Relaxed structures: MoReSe4

In MoReSe4, every Se atom was replaced by S or Te. Each began in the structure of MoReSe4, and the atoms and the lattice relaxed within its symmetry.

MoReSe4 (P-6m2), unstable to distortion according to a learned potential, relaxed in rVV10:
{"group": "P-6m2", "cell": {"a": 3.379, "c": 12.906}, "sites": [["Mo", "1e", "2/3", "1/3", 0], ["Re", "1d", "1/3", "2/3", 0.5], ["Se", "2h", "1/3", "2/3", 0.1303], ["Se", "2i", "2/3", "1/3", 0.3725]]}

MoReS4 (P-6m2), spin-polarized, unstable to distortion according to a learned potential, relaxed in rVV10:
{"group": "P-6m2", "cell": {"a": 3.24, "c": 12.209}, "sites": [["Mo", "1e", "2/3", "1/3", 0], ["Re", "1d", "1/3", "2/3", 0.5], ["S", "2h", "1/3", "2/3", 0.1287], ["S", "2i", "2/3", "1/3", 0.3743]]}

MoReS4 (P-6m2), held on the lattice of MoReSe4, relaxed in rVV10:
{"group": "P-6m2", "cell": {"a": 3.379, "c": 12.905}, "sites": [["Mo", "1e", "2/3", "1/3", 0], ["Re", "1d", "1/3", "2/3", 0.5], ["S", "2h", "1/3", "2/3", 0.1185], ["S", "2i", "2/3", "1/3", 0.3872]]}
